Relaxed structures: La2Ni2GeSi

One point defect at a time was put into La2Ni2GeSi: Ge-on-Si antisite; Ni vacancy; Ni-on-Ge antisite. The perfect cell has 24 atoms. Its lattice was held, and the atoms relaxed.

La2Ni2GeSi (P4mm), relaxed in r2SCAN:
{"group": "P4mm", "cell": {"a": 4.209, "c": 6.966}, "sites": [["Ge", "1b", 0.5, 0.5, 0.486], ["La", "1a", 0, 0, 0.6156], ["La", "1b", 0.5, 0.5, 0.0028], ["Ni", "2c", 0, 0.5, 0.3028], ["Si", "1a", 0, 0, 0.1431]]}

La2Ni2GeSi (P4mm), relaxed in PBEsol:
{"group": "P4mm", "cell": {"a": 4.162, "c": 6.834}, "sites": [["Ge", "1a", 0, 0, 0.4882], ["La", "1a", 0, 0, 0.9955], ["La", "1b", 0.5, 0.5, 0.6231], ["Ni", "2c", 0, 0.5, 0.3031], ["Si", "1b", 0.5, 0.5, 0.1401]]}

A neutral Ge-on-Si antisite in La2Ni2GeSi (P4mm), 24-atom cell, relaxed in r2SCAN:
{"group": "I4mm", "cell": {"a": 8.418, "c": 13.932}, "sites": [["Ge", "2a", 0, 0, 0.6834], ["Ge", "8c", 0.2497, 0.2497, 0.0071], ["La", "2a", 0, 0, 0.4447], ["La", "2a", 0, 0, 0.9421], ["La", "4b", 0, 0.5, 0.4413], ["La", "8c", 0.2487, 0.2487, 0.2485], ["Ni", "8d", 0, 0.2522, 0.0988], ["Ni", "8d", 0, 0.2594, 0.5968], ["Si", "2a", 0, 0, 0.1782], ["Si", "4b", 0, 0.5, 0.1791]]}

A neutral Ge-on-Si antisite in La2Ni2GeSi (P4mm), 24-atom cell, relaxed in PBEsol:
{"group": "I4mm", "cell": {"a": 8.323, "c": 13.668}, "sites": [["Ge", "2a", 0, 0, 0.6844], ["Ge", "8c", 0.2498, 0.2498, 0.0059], ["La", "2a", 0, 0, 0.4406], ["La", "2a", 0, 0, 0.9384], ["La", "4b", 0, 0.5, 0.4378], ["La", "8c", 0.2486, 0.2486, 0.2521], ["Ni", "8d", 0, 0.2518, 0.0986], ["Ni", "8d", 0, 0.2578, 0.5969], ["Si", "2a", 0, 0, 0.1792], ["Si", "4b", 0, 0.5, 0.1809]]}

A neutral Ni vacancy in La2Ni2GeSi (P4mm), 24-atom cell, relaxed in r2SCAN:
{"group": "Imm2", "cell": {"a": 8.418, "b": 8.418, "c": 13.932}, "sites": [["Ge", "4d", 0, 0.2484, 0.258], ["Ge", "4d", 0, 0.25, 0.7559], ["La", "4c", 0.2452, 0.5, 0.1959], ["La", "4c", 0.2499, 0.5, 0.6904], ["La", "4d", 0, 0.2538, 0.0012], ["La", "4d", 0, 0.2557, 0.4939], ["Ni", "2a", 0, 0, 0.3478], ["Ni", "2a", 0, 0, 0.8498], ["Ni", "2b", 0, 0.5, 0.8479], ["Ni", "8e", 0.2472, 0.2508, 0.849], ["Si", "4c", 0.2427, 0, 0.9284], ["Si", "4c", 0.2496, 0, 0.4285]]}

A neutral Ni vacancy in La2Ni2GeSi (P4mm), 24-atom cell, relaxed in PBEsol:
{"group": "Imm2", "cell": {"a": 8.323, "b": 8.323, "c": 13.668}, "sites": [["Ge", "4d", 0, 0.2501, 0.7534], ["Ge", "4d", 0, 0.252, 0.2598], ["La", "4c", 0.2454, 0.5, 0.1909], ["La", "4c", 0.2483, 0, 0.1874], ["La", "4d", 0, 0.2517, 0.004], ["La", "4d", 0, 0.2557, 0.4988], ["Ni", "2a", 0, 0, 0.348], ["Ni", "2a", 0, 0, 0.8485], ["Ni", "2b", 0, 0.5, 0.8478], ["Ni", "8e", 0.2453, 0.2523, 0.8487], ["Si", "4c", 0.2465, 0, 0.9278], ["Si", "4c", 0.2495, 0, 0.4311]]}

A neutral Ni-on-Ge antisite in La2Ni2GeSi (P4mm), 24-atom cell, relaxed in r2SCAN:
{"group": "I4mm", "cell": {"a": 8.418, "c": 13.932}, "sites": [["Ge", "2a", 0, 0, 0.7531], ["Ge", "4b", 0, 0.5, 0.255], ["La", "2a", 0, 0, 0.4987], ["La", "2a", 0, 0, 0.9984], ["La", "4b", 0, 0.5, 0.0007], ["La", "8c", 0.2389, 0.2389, 0.1932], ["Ni", "2a", 0, 0, 0.2508], ["Ni", "8d", 0, 0.2481, 0.8476], ["Ni", "8d", 0, 0.2629, 0.3512], ["Si", "8c", 0.2493, 0.2493, 0.4283]]}

A neutral Ni-on-Ge antisite in La2Ni2GeSi (P4mm), 24-atom cell, relaxed in PBEsol:
{"group": "I4mm", "cell": {"a": 8.323, "c": 13.668}, "sites": [["Ge", "2a", 0, 0, 0.7538], ["Ge", "4b", 0, 0.5, 0.2572], ["La", "2a", 0, 0, 0.0038], ["La", "2a", 0, 0, 0.5044], ["La", "4b", 0, 0.5, 0.0032], ["La", "8c", 0.2407, 0.2407, 0.1894], ["Ni", "2a", 0, 0, 0.2444], ["Ni", "8d", 0, 0.2481, 0.8484], ["Ni", "8d", 0, 0.2518, 0.3489], ["Si", "8c", 0.2497, 0.2497, 0.4301]]}
